CoCrGe2 (P21)

The starting structure is that of CoSi (P2_13), with Si replaced by Ge and half of the Co replaced by Cr in one ordered arrangement.

VASP relaxed the cell in PBE, with PBE PAW potentials (Cr_pv, Co, Ge_d), a 500 eV cutoff, Gaussian smearing of 0.1 eV. A copy was also relaxed with the machine-learned potential PET-OMat-S.

Computing times, on virtual CPUs of a shared server
Method | k-points | One run
PBE (VASP) | 8×8×8 | 4.1 min on 12 CPUs
PET-OMat-S | n/a | under 1 s on 1 CPU
One run is the wall time to compute the 8-atom cell from scratch, at fixed geometry with those k-points, plus any analysis of its bands, orbitals and charges, which differs between methods.

The density of states is a broadened average over interpolated bands, and can be 20% or more from the value at the Fermi level itself. Bulk CoCrGe2 was computed with parallel spins. At its relaxed geometry under PBE, one antiparallel start ends about 35 meV per magnetic atom higher, and no other order was tried. The k-mesh alone can make changes of about 3% in the density of states, so its trend here is hardly resolved.

Property | PBE | PET-OMat-S
Formation energy (eV/atom) | −0.063 | −0.075
Spin moment per atom (μB) | 0.22 | n/a
Volume per atom (Å³) | 13.08 | 13.19
Bulk modulus (GPa) | n/a | 140
Density of states at E_F (states/eV per atom) | 0.72 | n/a

It has no band gap in PBE, and the states at the Fermi level are mainly Cr d and Co d. MS2 in the program GPAW has no result, as it didn't converge within the allowed steps.

At 0 K, PET-OMat-S finds no imaginary vibration in a supercell of 64 atoms.

The crystal is monoclinic (P21). Its primitive cell in POSCAR format:
CoCrGe2
1.0
-0.0436 0 -4.7413
0 -4.6398 0
-4.7565 0 -0.0001
Cr Co Ge
2 2 4
Direct
0.6015 0.6359 0.6212
0.3985 0.1359 0.3788
0.1164 0.3654 0.8631
0.8836 0.8654 0.1369
0.9175 0.3402 0.3375
0.0825 0.8402 0.6625
0.4056 0.6584 0.1483
0.5944 0.1584 0.8517